Relaxed structures: HfSn2GeO8

In HfSn2GeO8, every Sn atom was replaced by Ti or Zr. Each began in the structure of HfSn2GeO8, and the atoms and the lattice relaxed within its symmetry.

HfSn2GeO8 (Cmmm), relaxed in r2SCAN (VASP):
{"group": "Cmmm", "cell": {"a": 6.624, "b": 6.644, "c": 6.269}, "sites": [["Ge", "2d", 0, 0, 0.5], ["Hf", "2a", 0, 0, 0], ["O", "4i", 0, 0.3077, 0], ["O", "4j", 0, 0.2904, 0.5], ["O", "8o", 0.1879, 0, 0.2667], ["Sn", "4l", 0, 0.5, 0.2572]]}

HfSn2GeO8 (Cmmm), relaxed in PBEsol (VASP):
{"group": "Cmmm", "cell": {"a": 6.629, "b": 6.654, "c": 6.28}, "sites": [["Ge", "2d", 0, 0, 0.5], ["Hf", "2a", 0, 0, 0], ["O", "4i", 0, 0.3075, 0], ["O", "4j", 0, 0.2906, 0.5], ["O", "8o", 0.1873, 0, 0.2659], ["Sn", "4l", 0, 0.5, 0.257]]}

HfSn2GeO8 (Cmmm), relaxed in MS1 (VASP):
{"group": "Cmmm", "cell": {"a": 6.649, "b": 6.674, "c": 6.271}, "sites": [["Ge", "2d", 0, 0, 0.5], ["Hf", "2a", 0, 0, 0], ["O", "4i", 0, 0.3073, 0], ["O", "4j", 0, 0.2908, 0.5], ["O", "8o", 0.1876, 0, 0.2665], ["Sn", "4l", 0, 0.5, 0.2571]]}

HfTi2GeO8 (Cmmm), relaxed in r2SCAN (VASP):
{"group": "Cmmm", "cell": {"a": 6.484, "b": 6.542, "c": 6.028}, "sites": [["Ge", "2d", 0, 0, 0.5], ["Hf", "2a", 0, 0, 0], ["O", "4i", 0, 0.3133, 0], ["O", "4j", 0, 0.2999, 0.5], ["O", "8o", 0.1966, 0, 0.2691], ["Ti", "4l", 0, 0.5, 0.2575]]}

HfTi2GeO8 (Cmmm), relaxed in PBEsol (VASP):
{"group": "Cmmm", "cell": {"a": 6.483, "b": 6.54, "c": 6.011}, "sites": [["Ge", "2d", 0, 0, 0.5], ["Hf", "2a", 0, 0, 0], ["O", "4i", 0, 0.3134, 0], ["O", "4j", 0, 0.301, 0.5], ["O", "8o", 0.1973, 0, 0.2687], ["Ti", "4l", 0, 0.5, 0.2571]]}

HfTi2GeO8 (Cmmm), relaxed in MS1 (VASP):
{"group": "Cmmm", "cell": {"a": 6.507, "b": 6.575, "c": 6.037}, "sites": [["Ge", "2d", 0, 0, 0.5], ["Hf", "2a", 0, 0, 0], ["O", "4i", 0, 0.3129, 0], ["O", "4j", 0, 0.3008, 0.5], ["O", "8o", 0.1956, 0, 0.2692], ["Ti", "4l", 0, 0.5, 0.2574]]}

HfZr2GeO8 (Cmmm), relaxed in r2SCAN (VASP):
{"group": "Cmmm", "cell": {"a": 6.691, "b": 6.736, "c": 6.317}, "sites": [["Ge", "2d", 0, 0, 0.5], ["Hf", "2a", 0, 0, 0], ["O", "4g", 0.1951, 0.5, 0], ["O", "4h", 0.212, 0.5, 0.5], ["O", "8n", 0, 0.1869, 0.2675], ["Zr", "4l", 0, 0.5, 0.2564]]}

HfZr2GeO8 (Cmmm), relaxed in PBEsol (VASP):
{"group": "Cmmm", "cell": {"a": 6.687, "b": 6.726, "c": 6.301}, "sites": [["Ge", "2d", 0, 0, 0.5], ["Hf", "2a", 0, 0, 0], ["O", "4g", 0.1948, 0.5, 0], ["O", "4h", 0.2107, 0.5, 0.5], ["O", "8n", 0, 0.1875, 0.2669], ["Zr", "4l", 0, 0.5, 0.256]]}

HfZr2GeO8 (Cmmm), relaxed in MS1 (VASP):
{"group": "Cmmm", "cell": {"a": 6.71, "b": 6.76, "c": 6.324}, "sites": [["Ge", "2d", 0, 0, 0.5], ["Hf", "2a", 0, 0, 0], ["O", "4g", 0.1951, 0.5, 0], ["O", "4h", 0.211, 0.5, 0.5], ["O", "8n", 0, 0.1868, 0.267], ["Zr", "4l", 0, 0.5, 0.2563]]}

HfTi2GeO8 (Cmmm), held on the lattice of HfSn2GeO8, relaxed in r2SCAN (VASP):
{"group": "Cmmm", "cell": {"a": 6.624, "b": 6.644, "c": 6.269}, "sites": [["Ge", "2d", 0, 0, 0.5], ["Hf", "2a", 0, 0, 0], ["O", "4i", 0, 0.3144, 0], ["O", "4j", 0, 0.3043, 0.5], ["O", "8o", 0.1937, 0, 0.2685], ["Ti", "4l", 0, 0.5, 0.2585]]}

HfTi2GeO8 (Cmmm), held on the lattice of HfSn2GeO8, relaxed in PBEsol (VASP):
{"group": "Cmmm", "cell": {"a": 6.629, "b": 6.654, "c": 6.28}, "sites": [["Ge", "2d", 0, 0, 0.5], ["Hf", "2a", 0, 0, 0], ["O", "4i", 0, 0.3146, 0], ["O", "4j", 0, 0.3062, 0.5], ["O", "8o", 0.1941, 0, 0.2677], ["Ti", "4l", 0, 0.5, 0.2584]]}

HfTi2GeO8 (Cmmm), held on the lattice of HfSn2GeO8, relaxed in MS1 (VASP):
{"group": "Cmmm", "cell": {"a": 6.65, "b": 6.676, "c": 6.272}, "sites": [["Ge", "2d", 0, 0, 0.5], ["Hf", "2a", 0, 0, 0], ["O", "4i", 0, 0.3142, 0], ["O", "4j", 0, 0.305, 0.5], ["O", "8o", 0.1931, 0, 0.2677], ["Ti", "4l", 0, 0.5, 0.2581]]}
